Relaxed structures: BaGaSbF

Films of BaGaSbF were cut with (100) or (101) faces. Each has the bulk's composition, and bare surfaces. Indices refer to the conventional cell of the ordered crystal (P4/nmm). The in-plane lattice was held at the bulk's, and all atoms relaxed.

BaGaSbF (P4/nmm), relaxed in r2SCAN+SOC:
{"group": "P4/nmm", "origin": 2, "cell": {"a": 4.863, "c": 8.415}, "sites": [["Ba", "2c", 0.25, 0.25, 0.643], ["F", "2b", 0.25, 0.75, 0.5], ["Ga", "2a", 0.25, 0.75, 0], ["Sb", "2c", 0.25, 0.25, 0.1612]]}

The (100) surface of BaGaSbF (P4/nmm), 9.6 Å film, relaxed in r2SCAN+SOC:
16
Lattice="4.8633 0 0 0 8.4121 0 0 0 20.2235" pbc="T T F"
Ga 0 0.212 6.357
Sb 2.432 7.136 6.416
Ba 2.432 2.929 6.735
F 0 3.956 6.785
Ga 2.432 8.35 8.776
F 2.432 4.19 8.948
Ba 0 5.444 8.88
Sb 0 1.326 9.051
Sb 2.432 7.086 11.173
Ba 2.432 2.968 11.344
F 0 4.222 11.275
Ga 0 0.062 11.448
F 2.432 4.456 13.438
Ba 0 5.483 13.488
Sb 0 1.276 13.807
Ga 2.432 8.2 13.866

The (101) surface of BaGaSbF (P4/nmm), 8.3 Å film, relaxed in r2SCAN:
16
Lattice="9.7224 0 0 0 4.8619 0 0 0 20.6143" pbc="T T F"
Sb 7.233 0 6.508
Ga 8.591 2.431 7.143
F 3.256 0 7.372
Ba 4.458 2.431 7.777
Ba 1.098 0 8.72
Ga 7.218 0 9.141
F 2.26 2.431 9.191
Sb 8.352 2.431 10.06
Sb 4.916 0 10.554
F 1.286 0 11.424
Ga 6.05 2.431 11.473
Ba 2.448 2.431 11.894
Ba 8.81 0 12.837
F 0.29 2.431 13.242
Ga 4.678 0 13.471
Sb 6.035 2.431 14.107

The (101) surface of BaGaSbF (P4/nmm), 8.3 Å film, relaxed in PBEsol:
16
Lattice="9.5521 0 0 0 4.8159 0 0 0 20.6143" pbc="T T F"
Sb 7.141 0 6.511
Ga 8.465 2.408 7.185
F 3.25 0 7.42
Ba 4.442 2.408 7.854
Ba 1.103 0 8.731
Ga 7.109 0 9.142
F 2.235 2.408 9.206
Sb 8.231 2.408 10.062
Sb 4.805 0 10.553
F 1.249 0 11.408
Ga 5.926 2.408 11.472
Ba 2.381 2.408 11.883
Ba 8.594 0 12.76
F 0.233 2.408 13.194
Ga 4.571 0 13.43
Sb 5.895 2.408 14.104

The (101) surface of BaGaSbF (P4/nmm), 8.3 Å film, relaxed in r2SCAN+SOC:
16
Lattice="9.7167 0 0 0 4.8633 0 0 0 20.6143" pbc="T T F"
Sb 7.228 0 6.511
Ga 8.589 2.432 7.14
F 3.255 0 7.372
Ba 4.457 2.432 7.777
Ba 1.098 0 8.72
Ga 7.216 0 9.145
F 2.258 2.432 9.191
Sb 8.348 2.432 10.06
Sb 4.912 0 10.554
F 1.285 0 11.424
Ga 6.044 2.432 11.469
Ba 2.446 2.432 11.895
Ba 8.804 0 12.837
F 0.289 2.432 13.242
Ga 4.671 0 13.474
Sb 6.032 2.432 14.104
